Relaxed structures: Pt3Ni5Si8

In Pt3Ni5Si8, every Ni atom was replaced by Co, Pd or Ir. Each began in the structure of Pt3Ni5Si8, and the atoms and the lattice relaxed within its symmetry.

Pt3Ir5Si8 (Cm), held on the lattice of Pt3Ni5Si8, relaxed in PBE:
{"group": "Cm", "cell": {"a": 11.664, "b": 6.904, "c": 5.348, "beta": 90.29}, "sites": [["Ir", "2a", 0.0242, 0, 0.5033], ["Ir", "2a", 0.0295, 0.5, 0.5096], ["Ir", "2a", 0.4744, 0, 0.0096], ["Ir", "4b", 0.2232, 0.241, 0.4946], ["Pt", "2a", 0.4732, 0.5, 0.0026], ["Pt", "4b", 0.2769, 0.2531, 0.9944], ["Si", "2a", 0.1639, 0.5, 0.1848], ["Si", "2a", 0.1647, 0, 0.1802], ["Si", "2a", 0.3331, 0.5, 0.6558], ["Si", "2a", 0.3401, 0, 0.6736], ["Si", "4b", 0.0836, 0.2529, 0.8179], ["Si", "4b", 0.4149, 0.2454, 0.3332]]}
